Relaxed structures: HoN

Films of HoN with (001) faces were cut to different thicknesses. Each has the bulk's composition, and bare surfaces. The in-plane lattice was held at the bulk's, and all atoms relaxed.

HoN (Fm-3m), spin-polarized, relaxed in PBEsol (VASP):
{"group": "Fm-3m", "cell": {"a": 4.78}, "sites": [["Ho", "4a", 0, 0, 0], ["N", "4b", 0, 0, 0.5]]}

The (001) surface of HoN (Fm-3m), 4.8 Å film, spin-polarized, relaxed in PBEsol (VASP):
4
Lattice="3.4038 0 0 0 3.4038 0 0 0 15.407" pbc="T T F"
Ho 1.702 1.702 6.534
N 0 0 6.628
N 1.702 1.702 8.779
Ho 0 0 8.872
